Crystal record: PbTeO3 (P21/c)

This crystal was modelled from SrTeO3 (P21/c) by replacing Sr by Pb.

How was it computed?
The geometry is from r2SCAN (VASP, 520 eV cutoff) under symmetry constraints. Single-point runs followed with the hybrid HSE06 (VASP). Values from PBEsol (VASP) and the machine-learned potential MACE-MPA-0 follow a separate relaxation.

Computing times, on virtual CPUs of a shared AMD EPYC server
Method | k-points | One run
r2SCAN (VASP) | 4×3×3 | not given
r2SCAN (GPAW) | 4×3×3 | 31 min on 8 CPUs
PBEsol (VASP) | 4×3×3 | not given
MS2 (VASP) | 4×3×3 | not given
mTASK (VASP) | 4×3×3 | not given
DD-r2SCANH (VASP) | 2×2×2 | not given
HSE06 (VASP) | 2×2×2 | not given
MACE-MPA-0 | n/a | under 1 s on 1 CPU
One run is the wall time to compute the 20-atom cell from scratch, at fixed geometry with those k-points, plus any analysis of its bands, orbitals and charges, which differs between methods. One run of DD-r2SCANH (VASP) leaves out the run for its permittivity.

Spin-orbit coupling is left out of the properties listed below, though the crystal holds Pb and Te.

Where are the atoms?
The crystal is monoclinic, P21/c (No. 14), with a = 6.886 Å, b = 7.546 Å, c = 8.399 Å, β = 123.5°. Its sites are O 4e (0.885, 0.340, 0.002), 4e (0.781, 0.005, 0.080), 4e (0.635, 0.404, 0.196); Pb 4e (0.125, 0.109, 0.358); Te 4e (0.374, 0.815, 0.101). Te has 3 O at 1.87 to 1.90 Å; Pb has 4 O at 2.36 to 2.55 Å.

What does the calculation predict?
Property | Method and value
Band gap (eV) | r2SCAN gives 3.25, HSE06 gives 3.90, PBEsol gives 2.70
Formation energy (eV/atom) | r2SCAN gives −1.267, PBEsol gives −1.186
Volume per atom (Å³) | r2SCAN gives 18.19, PBEsol gives 17.36, MACE-MPA-0 gives 19.44
Bulk modulus (GPa) | MACE-MPA-0 gives 19
Harmonic-mean electron mass (m_e) | r2SCAN gives 0.745, PBEsol gives 0.692
Harmonic-mean hole mass (m_e) | r2SCAN gives 1.42, PBEsol gives 1.25

In r2SCAN the gap is direct; the valence edge is mainly O p and Pb s; the conduction edge is mainly Te p, Pb p and O p.

What is known of its stability?
At 0 K, MACE-MPA-0 finds no imaginary vibration in a supercell of 40 atoms.